Relaxed structures: NbVO5

Films of NbVO5 with (010) faces were cut to different thicknesses. Each has the bulk's composition, and bare surfaces. Indices refer to the conventional cell of the ordered crystal (P21/m). The in-plane lattice was held at the bulk's, and all atoms relaxed.

NbVO5 (P21/m), relaxed in HSE06:
{"group": "P2_1/m", "cell": {"a": 4.078, "b": 3.69, "c": 12.196, "beta": 90.54}, "sites": [["Nb", "2e", 0.0774, 0.75, 0.8871], ["O", "2e", 0.0014, 0.75, 0.0677], ["O", "2e", 0.0064, 0.75, 0.7333], ["O", "2e", 0.0138, 0.25, 0.5641], ["O", "2e", 0.4859, 0.75, 0.5946], ["O", "2e", 0.4945, 0.25, 0.1113], ["V", "2e", 0.1046, 0.75, 0.5927]]}

NbVO5 (P21/m), relaxed in PBEsol:
{"group": "P2_1/m", "cell": {"a": 3.994, "b": 3.692, "c": 12.304, "beta": 90.25}, "sites": [["Nb", "2e", 0.0668, 0.75, 0.8867], ["O", "2e", 0.0019, 0.75, 0.0668], ["O", "2e", 0.0094, 0.75, 0.7334], ["O", "2e", 0.0119, 0.25, 0.5649], ["O", "2e", 0.487, 0.25, 0.1112], ["O", "2e", 0.499, 0.75, 0.5933], ["V", "2e", 0.1016, 0.75, 0.5925]]}

NbVO5 (P21/m), relaxed in r2SCAN:
{"group": "P2_1/m", "cell": {"a": 4.031, "b": 3.697, "c": 12.304, "beta": 90.36}, "sites": [["Nb", "2e", 0.0723, 0.75, 0.8866], ["O", "2e", 0.0014, 0.75, 0.0674], ["O", "2e", 0.0087, 0.75, 0.7332], ["O", "2e", 0.0121, 0.25, 0.5646], ["O", "2e", 0.4884, 0.25, 0.1112], ["O", "2e", 0.4955, 0.75, 0.5935], ["V", "2e", 0.1037, 0.75, 0.5926]]}

NbVO5 (P21/m), relaxed in r2SCAN+D3(BJ):
{"group": "P2_1/m", "cell": {"a": 4.012, "b": 3.689, "c": 12.289, "beta": 90.35}, "sites": [["Nb", "2e", 0.0711, 0.75, 0.8865], ["O", "2e", 0.0016, 0.75, 0.0673], ["O", "2e", 0.0084, 0.75, 0.7332], ["O", "2e", 0.0118, 0.25, 0.5648], ["O", "2e", 0.487, 0.25, 0.1113], ["O", "2e", 0.4974, 0.75, 0.5935], ["V", "2e", 0.1038, 0.75, 0.5926]]}

The (010) surface of NbVO5 (P21/m), 3.7 Å film, relaxed in HSE06:
14
Lattice="12.1977 -0.0317 0 -0.0277 4.0766 0 0 0 14.8458" pbc="T T F"
O 11.614 0.127 6.318
O 6.529 0.189 6.311
O 1.355 2.13 6.453
O 4.822 2.201 6.596
O 3.209 0.148 6.943
Nb 1.306 3.853 6.867
V 4.877 3.719 6.991
V 7.293 0.326 7.855
O 8.961 3.897 7.903
Nb 10.864 0.192 7.979
O 7.348 1.844 8.25
O 10.815 1.915 8.392
O 0.556 3.918 8.528
O 5.641 3.856 8.535

The (010) surface of NbVO5 (P21/m), 3.7 Å film, relaxed in PBEsol:
14
Lattice="12.3037 0.0001 0 -0.0175 3.9941 0 0 0 14.8458" pbc="T T F"
O 11.683 0.148 6.326
O 6.616 0.194 6.312
O 1.363 2.065 6.398
O 4.871 2.133 6.573
Nb 1.324 3.827 6.848
O 3.223 0.141 6.997
V 4.927 3.685 6.984
O 9.063 3.853 7.848
V 7.36 0.309 7.862
Nb 10.962 0.167 7.997
O 7.415 1.861 8.272
O 10.923 1.929 8.447
O 0.603 3.846 8.52
O 5.67 3.801 8.534

The (010) surface of NbVO5 (P21/m), 3.7 Å film, relaxed in r2SCAN:
14
Lattice="12.3037 -0.0124 0 -0.0216 4.0312 0 0 0 14.8458" pbc="T T F"
O 11.689 0.139 6.323
O 6.592 0.171 6.299
O 1.364 2.087 6.413
O 4.864 2.143 6.627
Nb 1.323 3.838 6.853
O 3.228 0.136 6.984
V 4.921 3.693 7.004
V 7.361 0.326 7.842
O 9.054 3.883 7.862
Nb 10.959 0.181 7.993
O 7.418 1.876 8.219
O 10.918 1.932 8.433
O 5.69 3.848 8.547
O 0.593 3.88 8.523

The (010) surface of NbVO5 (P21/m), 3.7 Å film, relaxed in r2SCAN+D3(BJ):
14
Lattice="12.2871 -0.0116 0 -0.0213 4.0136 0 0 0 14.8458" pbc="T T F"
O 11.656 0.14 6.332
O 6.608 0.186 6.311
O 1.356 2.08 6.385
O 4.864 2.143 6.575
Nb 1.32 3.833 6.837
O 3.224 0.143 6.969
V 4.917 3.688 6.979
V 7.349 0.314 7.866
O 9.042 3.859 7.876
Nb 10.946 0.169 8.009
O 7.402 1.859 8.271
O 10.909 1.922 8.46
O 5.657 3.816 8.534
O 0.61 3.862 8.514

The (010) surface of NbVO5 (P21/m), 5.5 Å film, relaxed in HSE06:
21
Lattice="12.1977 -0.0317 0 -0.0277 4.0766 0 0 0 16.6915" pbc="T T F"
O 5.02 2.311 5.639
O 1.379 2.093 5.883
O 3.309 0.133 6.316
Nb 1.427 3.72 6.514
V 4.774 3.377 6.741
O 11.826 0.157 6.751
O 6.299 0.229 6.918
O 8.953 0.155 8.346
Nb 10.822 0.441 8.346
V 7.253 0.614 8.346
O 7.303 2.182 8.346
O 10.811 2.201 8.346
O 4.487 2.63 8.346
O 1.639 3.383 8.346
O 6.299 0.229 9.773
O 11.826 0.157 9.94
V 4.774 3.377 9.95
Nb 1.427 3.72 10.178
O 3.309 0.133 10.375
O 1.379 2.093 10.808
O 5.02 2.311 11.052

The (010) surface of NbVO5 (P21/m), 5.5 Å film, relaxed in PBEsol:
21
Lattice="12.3037 0.0001 0 -0.0175 3.9941 0 0 0 16.6915" pbc="T T F"
O 5.07 2.226 5.624
O 1.413 2.027 5.944
O 3.347 0.147 6.287
Nb 1.449 3.725 6.503
O 11.908 0.171 6.72
V 4.818 3.307 6.742
O 6.354 0.229 6.907
O 9.042 0.175 8.346
Nb 10.92 0.399 8.346
V 7.311 0.586 8.346
O 7.351 2.187 8.346
O 10.931 2.199 8.346
O 4.51 2.546 8.346
O 1.679 3.476 8.346
O 6.354 0.229 9.784
V 4.818 3.307 9.949
O 11.908 0.171 9.971
Nb 1.449 3.725 10.189
O 3.347 0.147 10.405
O 1.413 2.027 10.747
O 5.07 2.226 11.068

The (010) surface of NbVO5 (P21/m), 5.5 Å film, relaxed in r2SCAN:
21
Lattice="12.3037 -0.0124 0 -0.0216 4.0312 0 0 0 16.6915" pbc="T T F"
O 5.058 2.261 5.616
O 1.412 2.057 5.903
O 3.348 0.149 6.316
Nb 1.449 3.727 6.502
O 11.921 0.171 6.732
V 4.817 3.331 6.74
O 6.35 0.228 6.912
O 9.036 0.17 8.346
Nb 10.916 0.423 8.346
V 7.313 0.601 8.346
O 7.354 2.193 8.346
O 10.918 2.211 8.346
O 4.521 2.563 8.346
O 1.662 3.425 8.346
O 6.35 0.228 9.78
O 11.921 0.171 9.959
V 4.817 3.331 9.951
Nb 1.449 3.727 10.19
O 3.348 0.149 10.376
O 1.412 2.057 10.788
O 5.058 2.261 11.076

The (010) surface of NbVO5 (P21/m), 5.5 Å film, relaxed in r2SCAN+D3(BJ):
21
Lattice="12.2871 -0.0116 0 -0.0213 4.0136 0 0 0 16.6915" pbc="T T F"
O 5.047 2.249 5.612
O 1.413 2.046 5.9
O 3.345 0.155 6.328
Nb 1.446 3.716 6.502
O 11.901 0.173 6.726
V 4.811 3.312 6.744
O 6.342 0.228 6.911
O 9.026 0.171 8.346
Nb 10.905 0.416 8.346
V 7.303 0.597 8.346
O 7.344 2.19 8.346
O 10.911 2.206 8.346
O 4.515 2.538 8.346
O 1.651 3.409 8.346
O 6.342 0.228 9.78
V 4.811 3.312 9.948
O 11.901 0.173 9.966
Nb 1.446 3.716 10.19
O 3.345 0.155 10.364
O 1.413 2.046 10.792
O 5.047 2.249 11.08

The (010) surface of NbVO5 (P21/m), 7.4 Å film, relaxed in HSE06:
28
Lattice="12.1977 -0.0317 0 -0.0277 4.0766 0 0 0 18.5373" pbc="T T F"
O 3.229 0.12 6.278
O 11.687 0.091 6.371
O 1.376 2.104 6.354
O 6.505 0.087 6.526
Nb 1.353 3.837 6.663
O 4.754 2.167 6.791
V 4.784 3.728 6.93
O 8.997 0.085 7.867
Nb 10.87 0.329 8.048
V 7.283 0.43 8.082
O 7.249 1.989 8.176
O 10.913 2.079 8.17
O 0.991 4.021 8.475
O 5.062 0 8.609
O 7.108 4.045 9.928
O 11.179 0.024 10.062
O 1.257 1.966 10.368
O 4.921 2.056 10.361
V 4.887 3.615 10.455
Nb 1.301 3.716 10.489
O 3.173 3.96 10.67
V 7.386 0.317 11.607
O 7.417 1.878 11.746
Nb 10.817 0.208 11.874
O 5.665 3.958 12.011
O 10.794 1.941 12.183
O 0.483 3.954 12.167
O 8.941 3.925 12.259

The (010) surface of NbVO5 (P21/m), 7.4 Å film, relaxed in PBEsol:
28
Lattice="12.3037 0.0001 0 -0.0175 3.9941 0 0 0 18.5373" pbc="T T F"
O 3.213 0.127 6.325
O 1.326 2.05 6.259
O 11.709 0.125 6.368
O 6.555 0.111 6.485
Nb 1.322 3.817 6.632
O 4.804 2.102 6.732
V 4.828 3.691 6.907
O 9.042 0.103 7.888
Nb 10.927 0.294 8.062
V 7.304 0.42 8.069
O 7.266 2.012 8.175
O 10.985 2.087 8.222
O 0.975 3.94 8.444
O 5.147 0.009 8.589
O 7.139 3.985 9.948
O 11.311 0.055 10.093
O 1.301 1.908 10.316
O 5.02 1.983 10.363
V 4.982 3.574 10.468
Nb 1.359 3.7 10.475
O 3.244 3.891 10.649
V 7.458 0.303 11.631
O 7.482 1.893 11.805
Nb 10.965 0.177 11.905
O 5.731 3.883 12.052
O 0.577 3.87 12.169
O 9.073 3.867 12.212
O 10.96 1.944 12.278

The (010) surface of NbVO5 (P21/m), 7.4 Å film, relaxed in r2SCAN:
28
Lattice="12.3037 -0.0124 0 -0.0216 4.0312 0 0 0 18.5373" pbc="T T F"
O 3.234 0.119 6.284
O 1.355 2.065 6.294
O 11.746 0.108 6.366
O 6.546 0.093 6.501
Nb 1.345 3.822 6.641
O 4.789 2.119 6.78
V 4.817 3.703 6.921
O 9.053 0.098 7.855
Nb 10.935 0.314 8.051
V 7.323 0.426 8.07
O 7.28 2.01 8.171
O 10.996 2.092 8.197
O 1.002 3.976 8.458
O 5.117 0.013 8.605
O 7.165 4.005 9.932
O 11.28 0.043 10.079
O 1.286 1.927 10.34
O 5.002 2.009 10.366
V 4.959 3.592 10.467
Nb 1.347 3.705 10.487
O 3.229 3.921 10.682
V 7.465 0.316 11.616
O 7.493 1.9 11.758
Nb 10.938 0.197 11.896
O 5.736 3.925 12.036
O 10.927 1.953 12.243
O 0.536 3.911 12.171
O 9.048 3.9 12.253

The (010) surface of NbVO5 (P21/m), 7.4 Å film, relaxed in r2SCAN+D3(BJ):
28
Lattice="12.2871 -0.0116 0 -0.0213 4.0136 0 0 0 18.5373" pbc="T T F"
O 3.223 0.118 6.285
O 1.34 2.053 6.281
O 11.712 0.106 6.37
O 6.538 0.095 6.496
Nb 1.332 3.813 6.635
O 4.78 2.105 6.774
V 4.809 3.689 6.916
O 9.032 0.095 7.867
Nb 10.912 0.303 8.059
V 7.301 0.424 8.072
O 7.261 2.006 8.177
O 10.977 2.084 8.212
O 0.996 3.96 8.451
O 5.118 0.015 8.599
O 7.148 3.987 9.938
O 11.27 0.042 10.086
O 1.288 1.918 10.325
O 5.005 1.996 10.36
V 4.964 3.578 10.465
Nb 1.353 3.699 10.478
O 3.233 3.907 10.67
V 7.457 0.313 11.621
O 7.486 1.897 11.763
Nb 10.934 0.189 11.902
O 5.728 3.907 12.041
O 0.554 3.896 12.167
O 10.925 1.949 12.256
O 9.042 3.884 12.252

The (010) surface of NbVO5 (P21/m), 9.2 Å film, relaxed in HSE06:
35
Lattice="12.1977 -0.0317 0 -0.0277 4.0766 0 0 0 20.383" pbc="T T F"
O 1.292 2.153 6.001
O 3.237 0.121 6.262
O 4.925 2.214 6.338
Nb 1.285 3.868 6.435
O 11.578 0.066 6.464
O 6.674 0.124 6.593
V 4.905 3.744 6.692
Nb 10.878 0.241 8.235
O 8.982 0.016 8.252
V 7.237 0.357 8.303
O 10.94 1.993 8.318
O 1.058 3.934 8.271
O 7.207 1.915 8.399
O 5.103 3.93 8.409
O 1.32 1.851 10.192
O 4.901 1.933 10.192
V 4.903 3.487 10.192
Nb 1.328 3.59 10.192
O 3.186 3.892 10.192
O 6.783 4.004 10.192
O 11.448 4.006 10.192
O 7.207 1.915 11.984
O 5.103 3.93 11.974
O 8.982 0.016 12.131
Nb 10.878 0.241 12.148
V 7.237 0.357 12.08
O 10.94 1.993 12.065
O 1.058 3.934 12.112
V 4.905 3.744 13.691
O 6.674 0.124 13.79
O 11.578 0.066 13.919
Nb 1.285 3.868 13.948
O 4.925 2.214 14.045
O 3.237 0.121 14.121
O 1.292 2.153 14.382

The (010) surface of NbVO5 (P21/m), 9.2 Å film, relaxed in PBEsol:
35
Lattice="12.3037 0.0001 0 -0.0175 3.9941 0 0 0 20.383" pbc="T T F"
O 1.296 2.077 5.958
O 3.254 0.108 6.271
O 4.983 2.13 6.325
Nb 1.304 3.834 6.416
O 11.665 0.087 6.457
O 6.751 0.119 6.594
V 4.963 3.695 6.684
O 9.07 0.05 8.25
Nb 10.974 0.223 8.231
V 7.308 0.35 8.303
O 11.057 2.018 8.326
O 1.093 3.873 8.256
O 7.26 1.944 8.398
O 5.136 3.874 8.4
O 1.324 1.803 10.192
O 4.958 1.864 10.192
V 4.95 3.449 10.192
Nb 1.339 3.575 10.192
O 3.218 3.822 10.192
O 6.851 3.936 10.192
O 11.568 3.961 10.192
O 7.26 1.944 11.985
O 5.136 3.874 11.983
O 9.07 0.05 12.133
V 7.308 0.35 12.08
O 11.057 2.018 12.057
O 1.093 3.873 12.127
Nb 10.974 0.223 12.152
V 4.963 3.695 13.699
O 6.751 0.119 13.789
O 11.665 0.087 13.926
Nb 1.304 3.834 13.967
O 3.254 0.108 14.112
O 4.983 2.13 14.058
O 1.296 2.077 14.425

The (010) surface of NbVO5 (P21/m), 9.2 Å film, relaxed in r2SCAN:
35
Lattice="12.3037 -0.0124 0 -0.0216 4.0312 0 0 0 20.383" pbc="T T F"
O 1.298 2.1 5.965
O 3.26 0.106 6.252
O 4.974 2.153 6.348
Nb 1.302 3.845 6.414
O 11.67 0.075 6.456
O 6.743 0.113 6.591
V 4.953 3.714 6.685
Nb 10.969 0.236 8.231
O 9.065 0.04 8.252
V 7.305 0.36 8.301
O 11.053 2.017 8.322
O 1.094 3.901 8.256
O 7.258 1.945 8.393
O 5.135 3.918 8.403
O 1.327 1.82 10.192
O 4.954 1.896 10.192
V 4.946 3.473 10.192
Nb 1.344 3.581 10.192
O 3.217 3.858 10.192
O 6.848 3.971 10.192
O 11.564 3.983 10.192
O 7.258 1.945 11.99
O 5.135 3.918 11.98
O 9.065 0.04 12.131
V 7.305 0.36 12.082
O 11.053 2.017 12.061
O 1.094 3.901 12.127
Nb 10.969 0.236 12.152
V 4.953 3.714 13.698
O 6.743 0.113 13.792
O 11.67 0.075 13.927
O 4.974 2.153 14.035
Nb 1.302 3.845 13.969
O 3.26 0.106 14.131
O 1.298 2.1 14.418

The (010) surface of NbVO5 (P21/m), 9.2 Å film, relaxed in r2SCAN+D3(BJ):
35
Lattice="12.2871 -0.0116 0 -0.0213 4.0136 0 0 0 20.383" pbc="T T F"
O 1.295 2.086 5.962
O 3.256 0.106 6.257
O 4.97 2.138 6.347
Nb 1.299 3.833 6.415
O 11.649 0.074 6.458
O 6.739 0.113 6.594
V 4.949 3.699 6.687
Nb 10.954 0.229 8.234
O 9.052 0.039 8.26
V 7.294 0.358 8.305
O 11.042 2.013 8.328
O 1.092 3.887 8.256
O 7.247 1.943 8.399
O 5.128 3.902 8.404
O 1.327 1.809 10.192
O 4.946 1.882 10.192
V 4.94 3.459 10.192
Nb 1.343 3.571 10.192
O 3.213 3.846 10.192
O 6.839 3.953 10.192
O 11.549 3.967 10.192
O 7.247 1.943 11.984
O 5.128 3.902 11.979
O 9.052 0.039 12.123
Nb 10.954 0.229 12.149
V 7.294 0.358 12.078
O 11.042 2.013 12.055
O 1.092 3.887 12.127
V 4.949 3.699 13.696
O 6.739 0.113 13.789
O 11.649 0.074 13.925
O 4.97 2.138 14.036
Nb 1.299 3.833 13.968
O 3.256 0.106 14.126
O 1.295 2.086 14.421
